Trigonal Y8FeSb3Se4 from first principles

Y8FeSb3Se4 was built from Y8GaSb3Te4 (R-3m) by replacing Ga by Fe, then replacing Te by Se.

VASP relaxed the cell in r2SCAN, with PBE PAW potentials (Fe, Se, Y_sv, Sb), a 450 eV cutoff, Gaussian smearing of 0.1 eV. That geometry also served for SG4 (VASP). A copy was also relaxed with PBEsol (VASP) and the machine-learned potential SevenNet-l3i5.

Computing times, on virtual CPUs of a shared Intel Xeon server
Method | k-points | One run
r2SCAN (VASP) | 5×5×5 | not given
r2SCAN (GPAW) | 5×5×5 | 58 min on 8 CPUs
PBEsol (VASP) | 5×5×5 | not given
SG4 (VASP) | 5×5×5 | not given
SevenNet-l3i5 | n/a | under 1 s on 1 CPU
PBEsol+DMFT (w2dynamics) | 6×6×6 | not given
One run is the wall time to compute the 16-atom cell from scratch, at fixed geometry with those k-points, plus any analysis of its bands, orbitals and charges, which differs between methods. DMFT's k-points and times are for primitive cells, which can have fewer atoms, and one run covers its bands and all the iterations of its loop.

The properties listed below are for a state with no moment on Fe. SG4 is a GGA for solids, built on the semiclassical atom's expansion to fourth order. The density of states is a broadened average over interpolated bands, and can be 20% or more from the value at the Fermi level itself.

The crystal is trigonal (R-3m). Its primitive cell in POSCAR format:
Y8FeSb3Se4
1.0
4.1909 2.4196 6.9274
-4.1909 2.4196 6.9274
0 -4.8392 6.9274
Fe Y Sb Se
1 8 3 4
Direct
0 0 0
0.2475 0.2475 0.2475
0.7525 0.7525 0.7525
0.2305 0.7773 0.2305
0.7695 0.2227 0.7695
0.2305 0.2305 0.7773
0.7695 0.7695 0.2227
0.7773 0.2305 0.2305
0.2227 0.7695 0.7695
0.5 0.5 0
0 0.5 0.5
0.5 0 0.5
0.5 0.5 0.5
0 0 0.5
0.5 0 0
0 0.5 0

Method | Formation energy (eV/atom) | Volume per atom (Å³) | Density of states within 0.4 eV of E_F (states/eV per atom)
r2SCAN | −1.426 | 26.34 | 0.49
PBEsol | −1.281 | 25.20 | 0.53
SevenNet-l3i5 | −1.280 | 27.04 | n/a
SG4 | n/a | n/a | 0.54

It has no band gap in r2SCAN. Dynamical mean-field theory (PBEsol+DMFT in w2dynamics; U = 6.6 eV and J = 0.82 eV on Fe d; a static U of 2 eV on Sb p and 3 eV on Se p) describes the paramagnet at 600 K. Such results depend on U and J, and some true Mott insulators stay metals. The paramagnet is a Fermi liquid. It has a mass enhancement of 1.1 and no large unscreened d moment.

At 0 K, SevenNet-l3i5 finds it unstable, with imaginary vibration at the zone centre (down to 32i cm⁻¹).